Relaxed structures: BP

A uniaxial stress strained BP along [11-20]. Positive strain is tensile. The atoms and the rest of the lattice relaxed, so that the only stress is the imposed one.

BP (P63mc), relaxed in vdW-DF3-opt2 (Quantum ESPRESSO):
{"group": "P6_3mc", "cell": {"a": 3.192, "c": 5.299}, "sites": [["B", "2b", "1/3", "2/3", 0.0001], ["P", "2b", "1/3", "2/3", 0.3741]]}

BP (P63mc), relaxed in CAM-B3LYP (VASP):
{"group": "P6_3mc", "cell": {"a": 3.184, "c": 5.282}, "sites": [["B", "2b", "1/3", "2/3", 0], ["P", "2b", "1/3", "2/3", 0.3742]]}

BP (P63mc), -1.6% uniaxial strain along [11-20], relaxed in r2SCAN (VASP):
{"group": "Cmc2_1", "cell": {"a": 3.137, "b": 5.533, "c": 5.293}, "sites": [["B", "4a", 0, 0.334, 0.4997], ["P", "4a", 0, 0.3338, 0.1261]]}

BP (P63mc), -1.6% uniaxial strain along [11-20], relaxed in PBEsol (Quantum ESPRESSO):
{"group": "Cmc2_1", "cell": {"a": 3.129, "b": 5.52, "c": 5.279}, "sites": [["B", "4a", 0, 0.3341, 0.4996], ["P", "4a", 0, 0.3339, 0.1262]]}

BP (P63mc), -1.6% uniaxial strain along [11-20], relaxed in LDA (GPAW):
{"group": "Cmc2_1", "cell": {"a": 3.11, "b": 5.487, "c": 5.249}, "sites": [["B", "4a", 0, 0.3341, 0.4995], ["P", "4a", 0, 0.3339, 0.1263]]}

BP (P63mc), -1.6% uniaxial strain along [11-20], relaxed in vdW-DF3-opt2 (Quantum ESPRESSO):
{"group": "Cmc2_1", "cell": {"a": 3.141, "b": 5.542, "c": 5.303}, "sites": [["B", "4a", 0, 0.334, 0.4996], ["P", "4a", 0, 0.3339, 0.1262]]}

BP (P63mc), -1.6% uniaxial strain along [11-20], relaxed in CAM-B3LYP (VASP):
{"group": "Cmc2_1", "cell": {"a": 3.133, "b": 5.525, "c": 5.285}, "sites": [["B", "4a", 0, 0.3339, 0.4997], ["P", "4a", 0, 0.3338, 0.1261]]}

BP (P63mc), -0.8% uniaxial strain along [11-20], relaxed in r2SCAN (VASP):
{"group": "Cmc2_1", "cell": {"a": 3.162, "b": 5.527, "c": 5.291}, "sites": [["B", "4a", 0, 0.3337, 0.4998], ["P", "4a", 0, 0.3336, 0.126]]}

BP (P63mc), -0.8% uniaxial strain along [11-20], relaxed in PBEsol (Quantum ESPRESSO):
{"group": "Cmc2_1", "cell": {"a": 3.154, "b": 5.514, "c": 5.277}, "sites": [["B", "4a", 0, 0.3337, 0.4998], ["P", "4a", 0, 0.3336, 0.126]]}

BP (P63mc), -0.8% uniaxial strain along [11-20], relaxed in LDA (GPAW):
{"group": "Cmc2_1", "cell": {"a": 3.135, "b": 5.48, "c": 5.246}, "sites": [["B", "4a", 0, 0.3337, 0.4997], ["P", "4a", 0, 0.3336, 0.1261]]}

BP (P63mc), -0.8% uniaxial strain along [11-20], relaxed in vdW-DF3-opt2 (Quantum ESPRESSO):
{"group": "Cmc2_1", "cell": {"a": 3.167, "b": 5.536, "c": 5.301}, "sites": [["B", "4a", 0, 0.3337, 0.4997], ["P", "4a", 0, 0.3336, 0.1261]]}

BP (P63mc), -0.8% uniaxial strain along [11-20], relaxed in CAM-B3LYP (VASP):
{"group": "Cmc2_1", "cell": {"a": 3.158, "b": 5.52, "c": 5.284}, "sites": [["B", "4a", 0, 0.3336, 0.4999], ["P", "4a", 0, 0.3336, 0.1259]]}

BP (P63mc), +0.8% uniaxial strain along [11-20], relaxed in r2SCAN (VASP):
{"group": "Cmc2_1", "cell": {"a": 3.213, "b": 5.516, "c": 5.289}, "sites": [["B", "4a", 0, 0.333, 0.0001], ["P", "4a", 0, 0.3331, 0.6257]]}

BP (P63mc), +0.8% uniaxial strain along [11-20], relaxed in PBEsol (Quantum ESPRESSO):
{"group": "Cmc2_1", "cell": {"a": 3.205, "b": 5.501, "c": 5.273}, "sites": [["B", "4a", 0, 0.333, 0.0001], ["P", "4a", 0, 0.333, 0.6257]]}

BP (P63mc), +0.8% uniaxial strain along [11-20], relaxed in LDA (GPAW):
{"group": "Cmc2_1", "cell": {"a": 3.185, "b": 5.467, "c": 5.242}, "sites": [["B", "4a", 0, 0.333, 0.0001], ["P", "4a", 0, 0.3331, 0.6257]]}

BP (P63mc), +0.8% uniaxial strain along [11-20], relaxed in vdW-DF3-opt2 (Quantum ESPRESSO):
{"group": "Cmc2_1", "cell": {"a": 3.218, "b": 5.523, "c": 5.297}, "sites": [["B", "4a", 0, 0.333, 0.0001], ["P", "4a", 0, 0.333, 0.6257]]}

BP (P63mc), +0.8% uniaxial strain along [11-20], relaxed in CAM-B3LYP (VASP):
{"group": "Cmc2_1", "cell": {"a": 3.209, "b": 5.509, "c": 5.28}, "sites": [["B", "4a", 0, 0.3331, 0.0002], ["P", "4a", 0, 0.3331, 0.6256]]}

BP (P63mc), +1.6% uniaxial strain along [11-20], relaxed in r2SCAN (VASP):
{"group": "Cmc2_1", "cell": {"a": 3.239, "b": 5.51, "c": 5.287}, "sites": [["B", "4a", 0, 0.3328, 0.0003], ["P", "4a", 0, 0.3328, 0.6255]]}

BP (P63mc), +1.6% uniaxial strain along [11-20], relaxed in PBEsol (Quantum ESPRESSO):
{"group": "Cmc2_1", "cell": {"a": 3.23, "b": 5.494, "c": 5.271}, "sites": [["B", "4a", 0, 0.3326, 0.0003], ["P", "4a", 0, 0.3328, 0.6255]]}

BP (P63mc), +1.6% uniaxial strain along [11-20], relaxed in LDA (GPAW):
{"group": "Cmc2_1", "cell": {"a": 3.211, "b": 5.46, "c": 5.24}, "sites": [["B", "4a", 0, 0.3326, 0.0003], ["P", "4a", 0, 0.3328, 0.6255]]}

BP (P63mc), +1.6% uniaxial strain along [11-20], relaxed in vdW-DF3-opt2 (Quantum ESPRESSO):
{"group": "Cmc2_1", "cell": {"a": 3.243, "b": 5.517, "c": 5.295}, "sites": [["B", "4a", 0, 0.3327, 0.0002], ["P", "4a", 0, 0.3327, 0.6256]]}

BP (P63mc), +1.6% uniaxial strain along [11-20], relaxed in CAM-B3LYP (VASP):
{"group": "Cmc2_1", "cell": {"a": 3.235, "b": 5.505, "c": 5.28}, "sites": [["B", "4a", 0, 0.3328, 0.0003], ["P", "4a", 0, 0.3328, 0.6255]]}

BP (P63mc), +1.6% uniaxial strain along [11-20], other dimensions held, relaxed in r2SCAN (VASP):
{"group": "Cmc2_1", "cell": {"a": 3.239, "b": 5.521, "c": 5.29}, "sites": [["B", "4a", 0, 0.3328, 0.0003], ["P", "4a", 0, 0.3329, 0.6255]]}

BP (P63mc), +1.6% uniaxial strain along [11-20], other dimensions held, relaxed in PBEsol (Quantum ESPRESSO):
{"group": "Cmc2_1", "cell": {"a": 3.23, "b": 5.507, "c": 5.275}, "sites": [["B", "4a", 0, 0.3327, 0.0003], ["P", "4a", 0, 0.3328, 0.6255]]}

BP (P63mc), +1.6% uniaxial strain along [11-20], other dimensions held, relaxed in LDA (GPAW):
{"group": "Cmc2_1", "cell": {"a": 3.211, "b": 5.473, "c": 5.244}, "sites": [["B", "4a", 0, 0.3327, 0.0003], ["P", "4a", 0, 0.3328, 0.6255]]}

BP (P63mc), +1.6% uniaxial strain along [11-20], other dimensions held, relaxed in vdW-DF3-opt2 (Quantum ESPRESSO):
{"group": "Cmc2_1", "cell": {"a": 3.243, "b": 5.529, "c": 5.299}, "sites": [["B", "4a", 0, 0.3328, 0.0002], ["P", "4a", 0, 0.3328, 0.6256]]}

BP (P63mc), +1.6% uniaxial strain along [11-20], other dimensions held, relaxed in CAM-B3LYP (VASP):
{"group": "Cmc2_1", "cell": {"a": 3.235, "b": 5.514, "c": 5.282}, "sites": [["B", "4a", 0, 0.3329, 0.0003], ["P", "4a", 0, 0.3329, 0.6255]]}
